Crystal record: MgCd2Hg3S6 (P3m1)

MgCd2Hg3S6 was derived from MgCd2Hg3Te6 (P3m1; itself made from CdTe by substitution) by replacing Te by S.

r2SCAN: meta-GGA DFT (VASP), gave the structure
PBEsol: plane-wave DFT (VASP), relaxed for itself
SevenNet-l3i5: machine-learned potential, relaxed for itself

Computing times, on virtual CPUs of a shared server
Method | k-points | One run
r2SCAN (VASP) | 8×8×2 | 4.2 min on 4 CPUs
PBEsol (VASP) | 8×8×2 | 3.1 min on 1 CPU
rSCAN (VASP) | 8×8×2 | 20 min on 2 CPUs
SevenNet-l3i5 | n/a | under 1 s on 1 CPU
One run is the wall time to compute the 12-atom cell from scratch, at fixed geometry with those k-points, plus any analysis of its bands, orbitals and charges, which differs between methods.

Spin-orbit coupling is left out of the properties listed below, though the crystal holds Hg. The formation energy's elemental references include the S8 molecule.

The crystal is trigonal (P3m1). Its primitive cell in extended XYZ format, in Å:
12
Lattice="4.1571 0 0 -2.0785 3.6001 0 0 0 20.2896" pbc="T T T"
Mg 0 2.4 13.481
Cd 0 2.4 3.391
Cd 2.079 1.2 6.793
S 0 0 2.549
S 0 2.4 5.944
S 2.079 1.2 9.341
S 0 0 12.819
S 0 2.4 15.928
S 2.079 1.2 19.377
Hg 0 0 20.268
Hg 0 0 10.249
Hg 2.079 1.2 16.815

Mg has 4 S at 2.45 to 2.49 Å; Cd has 4 S at 2.54 to 2.55 Å; Hg has 4 S at 2.56 to 2.57 Å.

Property | r2SCAN | PBEsol | SevenNet-l3i5
Band gap (eV) | 0.59 | 0.20 | n/a
Formation energy (eV/atom) | −0.632 | −0.525 | −0.511
Volume per atom (Å³) | 25.30 | 24.77 | 26.15
Bulk modulus (GPa) | n/a | n/a | 50
Harmonic-mean electron mass (m_e) | 0.088 | n/a | n/a
Harmonic-mean hole mass (m_e) | 0.27 | n/a | n/a

In r2SCAN the gap is direct; the valence edge is mainly S p and Hg d; the conduction edge is mainly Hg s and S s.

At 0 K, SevenNet-l3i5 finds no imaginary vibration in a supercell of 48 atoms.